NbMnBC (Pnma)

The starting structure is that of NbCoB2 (Pnma), with Co replaced by Mn, and the B on one of its sites replaced by C.

VASP relaxed the atoms and the lattice in PBE, with PBE PAW potentials (B, C, Mn_pv, Nb_pv), a 520 eV cutoff, Gaussian smearing of 0.1 eV and 4×9×3 k-points along the computed cell's own vectors. The spins are collinear and spin–orbit coupling is left out, so no moment has an orbital part. An atom's moment is the part within a sphere round it, so the atoms' moments needn't add up to the cell's.

Computing times, on virtual CPUs of a shared server
Method | k-points | Work | Runs | Total CPU time
PBE (VASP) | 4×9×3 | 1 cell of 16 atoms, relaxed | 10 | 93 min
A total includes any relaxation, mostly from another method's geometry, and further runs for band edges, spin states, other properties or references, whose cells and meshes can differ.

The PBE formation energy is against the pure elements, each relaxed by the same method, and has no fitted corrections. In a test on known compounds, such values lay typically 0.05 eV per atom from measured enthalpies, and over 0.18 in one case of ten. It doesn't show whether the crystal is stable against other compounds.

Property | Method and value
Net spin moment of the 16-atom cell | PBE gives 0.00 μB
Formation energy | PBE gives −0.174 eV/atom
Volume | PBE gives 9.50 Å³ per atom

In PBE the state given has no atom with a moment of 0.1 μB or more, and no gap or one of under 0.1 eV. Its spins started with sizes of 4 μB on Mn. The crystal was first relaxed from a start with parallel spins, and two other patterns of signs were then tried at that geometry. Both ended with much the same moments as the first. An order that wasn't tried may lie lower. The relaxation kept the symmetry of the atoms and their starting spins. Any distortions of under 0.02 Å were then averaged out.

The crystal is orthorhombic (Pnma). Its 16-atom cell in POSCAR format:
NbMnBC
1.0
6.3333 0 0
0 2.8424 0
0 0 8.4423
B C Mn Nb
4 4 4 4
Direct
0.1937 0.25 0.1667
0.8063 0.75 0.8333
0.6937 0.25 0.3333
0.3063 0.75 0.6667
0.2213 0.25 0.578
0.2787 0.75 0.078
0.7213 0.25 0.922
0.7787 0.75 0.422
0.4768 0.75 0.883
0.9768 0.75 0.617
0.5232 0.25 0.117
0.0232 0.25 0.383
0.1138 0.25 0.8706
0.8862 0.75 0.1294
0.6138 0.25 0.6294
0.3862 0.75 0.3706

Spin moments in μB, in the same order of atoms:
PBE: 0.00 0.00 0.00 0.00 0.00 0.00 0.00 0.00 0.00 0.00 0.00 0.00 0.00 0.00 0.00 0.00